Crystal record: NiMoAl10 (P312)

This crystal was modelled from WMoAl10 (P312; itself made from MoAl5 by substitution) by replacing W by Ni.

How was it computed?
VASP relaxed the cell in PBE, with PBE PAW potentials (Al, Ni, Mo_sv), a 450 eV cutoff, Gaussian smearing of 0.1 eV. A copy was also relaxed with the machine-learned potential MACE-MPA-0.

Computing times, on virtual CPUs of a shared server
Method | k-points | One run
PBE (VASP) | 8×8×4 | 3.3 min on 1 CPU
MACE-MPA-0 | n/a | under 1 s on 1 CPU
One run is the wall time to compute the 12-atom cell from scratch, at fixed geometry with those k-points, plus any analysis of its bands, orbitals and charges, which differs between methods.

The density of states is a broadened average over interpolated bands, and can be 20% or more from the value at the Fermi level itself. The properties listed below are for a state with no moment on Ni.

Where are the atoms?
Trigonal, P312 (No. 149), with a = 4.876 Å, c = 8.925 Å
Al 6l (0.0015, 0.3432, 0.248), 1b (0, 0, 1/2), 1e (2/3, 1/3, 0), 1a (0, 0, 0), 1d (1/3, 2/3, 1/2)
Mo 1f (2/3, 1/3, 1/2)
Ni 1c (1/3, 2/3, 0)

What does the calculation predict?
Method | Formation energy (eV/atom) | Volume per atom (Å³) | Bulk modulus (GPa) | Density of states within 0.4 eV of E_F (states/eV per atom)
PBE | −0.128 | 15.32 | n/a | 0.50
MACE-MPA-0 | −0.159 | 14.87 | 116 | n/a

It has no band gap in PBE.

What is known of its stability?
At 0 K, MACE-MPA-0 finds no imaginary vibration in a supercell of 48 atoms.